Relaxed structures: OsSi

Shear strain was applied to OsSi between [110] and [001]. The strain is the decrease of the right angle between them, in hundredths of a radian. Only the atoms relaxed in the strained cells.

OsSi (Pm-3m), +1.5% shear strain between [110] and [001], relaxed in PBEsol (VASP):
{"group": "C2/m", "cell": {"a": 4.156, "b": 4.156, "c": 2.939, "beta": 90.86}, "sites": [["Os", "2a", 0, 0, 0], ["Si", "2d", 0, 0.5, 0.5]]}

OsSi (Pm-3m), +3% shear strain between [110] and [001], relaxed in PBEsol (VASP):
{"group": "C2/m", "cell": {"a": 4.156, "b": 4.156, "c": 2.939, "beta": 91.72}, "sites": [["Os", "2a", 0, 0, 0], ["Si", "2d", 0, 0.5, 0.5]]}

OsSi (Pm-3m), +4.5% shear strain between [110] and [001], relaxed in PBEsol (VASP):
{"group": "C2/m", "cell": {"a": 4.157, "b": 4.156, "c": 2.939, "beta": 92.58}, "sites": [["Os", "2a", 0, 0, 0], ["Si", "2d", 0, 0.5, 0.5]]}
